Relaxed structures: Zn2Al5

One point defect at a time was put into Zn2Al5: Al vacancy (next to 10 Al and 2 Zn); Zn-on-Al antisite (next to 10 Al and 2 Zn); Zn interstitial. The perfect cell has 35 atoms. Its lattice was held, and the atoms relaxed.

A neutral Al vacancy (next to 10 Al and 2 Zn) in Zn2Al5 (C2/m), 35-atom cell, relaxed in PBE:
34
Lattice="0.8421 0 -8.3315 -4.7231 -7.2058 -0.0085 -4.7231 7.2058 -0.0085" pbc="T T T"
Al -3.878 -5.767 -8.335
Al -3.872 -2.867 -8.324
Al -3.872 2.867 -8.324
Al -3.878 5.767 -8.335
Zn -1.3 -2.861 -7.189
Zn -6.034 -1.442 -7.17
Zn -1.299 0 -7.162
Zn -6.034 1.442 -7.17
Zn -1.3 2.861 -7.189
Al -3.454 -4.323 -5.956
Al -3.454 4.323 -5.956
Al -3.437 -1.411 -5.912
Al -8.127 0 -5.949
Al -3.437 1.411 -5.912
Al -5.598 -2.886 -4.794
Al -0.89 -1.417 -4.762
Al -5.556 0 -4.763
Al -0.89 1.417 -4.762
Al -5.598 2.886 -4.794
Al -3.013 -2.827 -3.558
Al -7.738 -1.457 -3.559
Al -7.738 1.457 -3.559
Al -3.013 2.827 -3.558
Al -5.164 -4.32 -2.376
Al -5.136 -1.412 -2.4
Al -0.494 0 -2.391
Al -5.136 1.412 -2.4
Al -5.164 4.32 -2.376
Zn -2.594 -1.389 -1.26
Zn -2.594 1.389 -1.26
Zn -7.274 -2.878 -1.188
Zn -7.334 0 -1.201
Zn -7.274 2.878 -1.188
Al -4.729 0 -0.011

A neutral Zn-on-Al antisite (next to 10 Al and 2 Zn) in Zn2Al5 (C2/m), 35-atom cell, relaxed in PBE:
35
Lattice="0.8421 0 -8.3315 -4.7231 -7.2058 -0.0085 -4.7231 7.2058 -0.0085" pbc="T T T"
Al -3.886 0 -8.334
Zn -1.302 -2.89 -7.159
Zn -6.026 -1.439 -7.164
Zn -1.308 0 -7.163
Zn -6.026 1.439 -7.164
Zn -1.302 2.89 -7.159
Al -3.437 -4.326 -5.955
Al -3.435 -1.442 -5.951
Al -8.166 0 -5.965
Al -3.435 1.442 -5.951
Al -3.437 4.326 -5.955
Al -5.589 -2.882 -4.788
Al -0.868 -1.445 -4.779
Al -5.588 0 -4.786
Al -0.868 1.445 -4.779
Al -5.589 2.882 -4.788
Al -3.013 -2.886 -3.56
Al -7.738 -1.438 -3.569
Zn -3.013 0 -3.564
Al -7.738 1.438 -3.569
Al -3.013 2.886 -3.56
Al -5.165 -4.323 -2.39
Al -5.16 -1.439 -2.391
Al -0.455 0 -2.385
Al -5.16 1.439 -2.391
Al -5.165 4.323 -2.39
Zn -7.297 -2.876 -1.195
Zn -2.584 -1.439 -1.186
Zn -7.303 0 -1.19
Zn -2.584 1.439 -1.186
Zn -7.297 2.876 -1.195
Al -4.726 -5.766 -0.01
Al -4.719 -2.882 -0.009
Al -4.719 2.882 -0.009
Al -4.726 5.766 -0.01

A neutral Zn interstitial in Zn2Al5 (C2/m), 35-atom cell, relaxed in PBE (doubtful: the result may have an error that comes from the set-up or the analysis):
36
Lattice="0.8421 0 -8.3315 -4.7231 -7.2058 -0.0085 -4.7231 7.2058 -0.0085" pbc="T T T"
Zn -6.645 0 -7.564
Zn -1.393 0 -7.266
Zn -1.298 -2.603 -7.24
Zn -5.703 -2.14 -7.192
Zn -5.703 2.14 -7.192
Zn -1.298 2.603 -7.24
Al -3.436 -4.291 -6.066
Al -3.436 4.291 -6.066
Al -3.434 -1.429 -6.025
Al -3.434 1.429 -6.025
Al -8.411 0 -5.882
Al -5.655 0 -5
Al -5.572 -2.943 -4.775
Al -0.922 -1.462 -4.808
Al -0.922 1.462 -4.808
Al -5.572 2.943 -4.775
Al -7.722 -1.506 -3.721
Al -3.028 0 -3.676
Al -7.722 1.506 -3.721
Al -3.011 -2.888 -3.647
Al -3.011 2.888 -3.647
Al -5.122 -4.371 -2.474
Al -5.121 -1.427 -2.534
Al -0.429 0 -2.495
Al -5.121 1.427 -2.534
Al -5.122 4.371 -2.474
Zn -7.252 0 -1.655
Zn -7.177 -2.908 -1.348
Zn -2.552 -1.381 -1.317
Zn -2.552 1.381 -1.317
Zn -7.177 2.908 -1.348
Al -4.518 -2.919 -0.218
Al -4.518 2.919 -0.218
Al -4.704 -5.746 -0.115
Al -4.875 0 -0.09
Al -4.704 5.746 -0.115
